Relaxed structures: HfTi3O8

A uniaxial stress strained HfTi3O8 along [001]. Positive strain is tensile. Indices refer to the conventional cell of the ordered crystal (P2). The atoms and the rest of the lattice relaxed, so that the only stress is the imposed one.

HfTi3O8 (P2), -2% uniaxial strain along [001], relaxed in PBEsol (Quantum ESPRESSO):
{"group": "P2", "cell": {"a": 4.682, "b": 5.571, "c": 4.861, "beta": 90.88}, "sites": [["Hf", "1d", 0.5, 0.6828, 0.5], ["O", "2e", 0.2116, 0.8969, 0.6791], ["O", "2e", 0.2374, 0.1159, 0.1773], ["O", "2e", 0.2642, 0.6105, 0.1522], ["O", "2e", 0.2717, 0.3801, 0.6703], ["Ti", "1a", 0, 0.8222, 0], ["Ti", "1b", 0, 0.1774, 0.5], ["Ti", "1c", 0.5, 0.3107, 0]]}

HfTi3O8 (P2), -1% uniaxial strain along [001], relaxed in PBEsol (Quantum ESPRESSO):
{"group": "P2", "cell": {"a": 4.66, "b": 5.56, "c": 4.911, "beta": 90.92}, "sites": [["Hf", "1d", 0.5, 0.6806, 0.5], ["O", "2e", 0.2115, 0.8956, 0.6794], ["O", "2e", 0.237, 0.1172, 0.1772], ["O", "2e", 0.2648, 0.6116, 0.1524], ["O", "2e", 0.2715, 0.3792, 0.6706], ["Ti", "1a", 0, 0.8241, 0], ["Ti", "1b", 0, 0.1753, 0.5], ["Ti", "1c", 0.5, 0.3126, 0]]}

HfTi3O8 (P2), +1% uniaxial strain along [001], relaxed in PBEsol (Quantum ESPRESSO):
{"group": "P2", "cell": {"a": 4.617, "b": 5.542, "c": 5.01, "beta": 90.98}, "sites": [["Hf", "1d", 0.5, 0.6761, 0.5], ["O", "2e", 0.2111, 0.893, 0.6798], ["O", "2e", 0.2364, 0.1198, 0.177], ["O", "2e", 0.2662, 0.6141, 0.1526], ["O", "2e", 0.2711, 0.3772, 0.671], ["Ti", "1a", 0, 0.8279, 0], ["Ti", "1b", 0, 0.171, 0.5], ["Ti", "1c", 0.5, 0.3165, 0]]}

HfTi3O8 (P2), +2% uniaxial strain along [001], relaxed in PBEsol (Quantum ESPRESSO):
{"group": "P2", "cell": {"a": 4.596, "b": 5.533, "c": 5.06, "beta": 91.01}, "sites": [["Hf", "1d", 0.5, 0.6739, 0.5], ["O", "2e", 0.2109, 0.8917, 0.6799], ["O", "2e", 0.2361, 0.1211, 0.1767], ["O", "2e", 0.2669, 0.6154, 0.1527], ["O", "2e", 0.2709, 0.3762, 0.6711], ["Ti", "1a", 0, 0.8299, 0], ["Ti", "1b", 0, 0.1689, 0.5], ["Ti", "1c", 0.5, 0.3184, 0]]}

HfTi3O8 (P2), +2% uniaxial strain along [001], other dimensions held, relaxed in PBEsol (Quantum ESPRESSO):
{"group": "P2", "cell": {"a": 4.639, "b": 5.55, "c": 5.06, "beta": 90.97}, "sites": [["Hf", "1d", 0.5, 0.6741, 0.5], ["O", "2e", 0.2099, 0.8911, 0.6792], ["O", "2e", 0.2353, 0.1222, 0.1762], ["O", "2e", 0.2675, 0.6166, 0.1526], ["O", "2e", 0.2721, 0.3755, 0.6707], ["Ti", "1a", 0, 0.8285, 0], ["Ti", "1b", 0, 0.1693, 0.5], ["Ti", "1c", 0.5, 0.3173, 0]]}
